Crystal record: Mo2FeGe2 (Pnnm)

The starting structure is that of Mo2OsB2 (Pnnm), with Os replaced by Fe, and B replaced by Ge.

VASP relaxed the atoms and the lattice in PBE, with PBE PAW potentials (Fe_pv, Ge_d, Mo_pv), a 520 eV cutoff, Gaussian smearing of 0.1 eV and 3×3×9 k-points along the computed cell's own vectors. The spins are collinear and spin–orbit coupling is left out, so no moment has an orbital part. An atom's moment is the part within a sphere round it, so the atoms' moments needn't add up to the cell's.

Computing times, on virtual CPUs of a shared server
Method | k-points | Work | Runs | Total CPU time
PBE (VASP) | 3×3×9 | 1 cell of 20 atoms, relaxed | 7 | 6.4 h
A total includes any relaxation, mostly from another method's geometry, and further runs for band edges, spin states, other properties or references, whose cells and meshes can differ.

The atoms moved far, or the cell changed much in shape, as it relaxed. So its bonds may not be those of the starting structure. The PBE formation energy is against the pure elements, each relaxed by the same method, and has no fitted corrections. In a test on known compounds, such values lay typically 0.05 eV per atom from measured enthalpies, and over 0.18 in one case of ten.

The crystal is orthorhombic (Pnnm). Its 20-atom cell in fractional coordinates:
a, b, c = 9.214, 11.089, 2.83 Å; α, β, γ = 90°, 90°, 90°
Fe 0.5973 0.4248 0.5
Fe 0.4027 0.5752 0.5
Fe 0.9027 0.9248 0
Fe 0.0973 0.0752 0
Ge 0.151 0.5064 0.5
Ge 0.849 0.4936 0.5
Ge 0.349 0.0064 0
Ge 0.651 0.9936 0
Ge 0.228 0.2142 0.5
Ge 0.772 0.7858 0.5
Ge 0.272 0.7142 0
Ge 0.728 0.2858 0
Mo 0.8745 0.1175 0.5
Mo 0.1255 0.8825 0.5
Mo 0.6255 0.6175 0
Mo 0.3745 0.3825 0
Mo 0.4774 0.8249 0.5
Mo 0.5226 0.1751 0.5
Mo 0.0226 0.3249 0
Mo 0.9774 0.6751 0

Spin moments in μB, in the same order of atoms:
PBE: 0.00 0.00 0.00 0.00 0.00 0.00 0.00 0.00 0.00 0.00 0.00 0.00 0.00 0.00 0.00 0.00 0.00 0.00 0.00 0.00

Net spin moment of the 20-atom cell: PBE gives 0.00 μB
Formation energy: PBE gives 0.085 eV/atom
Volume: PBE gives 14.46 Å³ per atom

In PBE the state given has no atom with a moment of 0.1 μB or more, and no gap or one of under 0.1 eV. Its spins started with sizes of 3 μB on Fe. The crystal was first relaxed from a start with parallel spins, and two other patterns of signs were then tried at that geometry. Both ended with much the same moments as the first. An order that wasn't tried may lie lower. The relaxation kept the symmetry of the atoms and their starting spins. Any distortions of under 0.02 Å were then averaged out.

As the formation energy is positive, the crystal is unstable against its elements in this method.